Computed properties of CaFe2GeO6 (Fm-3m)

This crystal was built from PbTi2SnO6 (Fm-3m; itself made from PbTiO3 by substitution) by replacing Pb by Ba, then replacing Ba by Ca, then replacing Sn by Ge, then replacing Ti by Fe.

How was it computed?
The geometry is from PBEsol (Quantum ESPRESSO, 40 Ry cutoff) under symmetry constraints. Values from the machine-learned potential PET-OMat-S follow a separate relaxation.

Computing times, on virtual CPUs of a shared server
Method | k-points | One run
PBEsol (Quantum ESPRESSO) | 8×8×8 | 87 s on 4 CPUs
PET-OMat-S | n/a | under 1 s on 1 CPU
One run is the wall time to compute the 10-atom cell from scratch, at fixed geometry with those k-points, plus any analysis of its bands, orbitals and charges, which differs between methods.

A machine-learned potential finds that this structure, once disturbed, distorts and gains at least 413 meV per atom. PBEsol often misses the gap of magnetic compounds like this one. Bulk CaFe2GeO6 was computed with parallel spins. At its relaxed geometry under PBEsol, the lower of two antiparallel starts ends about 90 meV per magnetic atom higher, and no other order was tried.

Where are the atoms?
The crystal is cubic (Fm-3m). Its primitive cell in POSCAR format:
CaFe2GeO6
1.0
0 3.7145 3.7145
3.7145 0 3.7145
3.7145 3.7145 0
O Fe Ge Ca
6 2 1 1
Direct
0 0.5 0
0 0 0.5
0.5 0 0
0.5 0 0.5
0.5 0.5 0
0 0.5 0.5
0.25 0.25 0.25
0.75 0.75 0.75
0.5 0.5 0.5
0 0 0

What is known of its stability?
At 0 K, PET-OMat-S finds it unstable, with imaginary vibration at the zone centre (down to 222i cm⁻¹).

What does the calculation predict?
Property | Method and value
Formation energy (eV/atom) | PBEsol gives −1.540
Spin moment per atom (μB) | PBEsol gives 0.65
Volume per atom (Å³) | PBEsol gives 10.25, PET-OMat-S gives 11.18
Bulk modulus (GPa) | PET-OMat-S gives 141

It has no band gap in PBEsol, and the states at the Fermi level are mainly Fe d.